Relaxed structures: PtNiGeSi

Films of PtNiGeSi were cut with (010) or (100) faces. Each has the bulk's composition, and bare surfaces. The in-plane lattice was held at the bulk's, and all atoms relaxed.

The (010) surface of PtNiGeSi (Pmn21), 10.8 Å film, relaxed in PBEsol:
16
Lattice="5.8733 0 0 0 3.5417 0 0 0 23.0267" pbc="T T F"
Ge 2.262 1.771 6.529
Pt 4.726 1.771 7.516
Ni 1.06 0 7.602
Si 3.4 0 8.272
Si 0.549 1.771 9.143
Pt 1.952 0 10.136
Ni 4.122 1.771 10.129
Ge 5.422 0 11.079
Ge 2.485 1.771 11.948
Ni 1.186 0 12.898
Pt 4.888 1.771 12.891
Si 3.486 0 13.884
Si 0.463 1.771 14.754
Ni 3.997 1.771 15.425
Pt 1.789 0 15.511
Ge 5.199 0 16.497

The (100) surface of PtNiGeSi (Pmn21), 10.7 Å film, relaxed in PBEsol:
24
Lattice="5.4252 0 0 0 5.8733 0 0 0 21.8861" pbc="T T F"
Ge 2.328 2.452 6.427
Si 5.007 0.311 6.631
Pt 1.411 4.772 6.642
Ni 4.129 4.099 6.799
Pt 4.106 1.84 8.237
Ni 1.31 1.172 8.29
Si 0.398 3.431 8.253
Ge 3.064 5.383 8.361
Si 5.089 0.532 10.021
Ge 2.323 2.414 10.026
Ni 4.126 4.069 10.072
Pt 1.313 4.763 10.099
Ni 1.299 1.133 11.814
Pt 4.112 1.827 11.787
Si 0.336 3.468 11.865
Ge 3.103 5.351 11.86
Ge 2.361 2.447 13.525
Si 5.027 0.494 13.633
Ni 4.115 4.109 13.596
Pt 1.319 4.777 13.649
Ni 1.296 1.162 15.087
Pt 4.014 1.835 15.244
Si 0.418 3.247 15.255
Ge 3.097 5.389 15.459
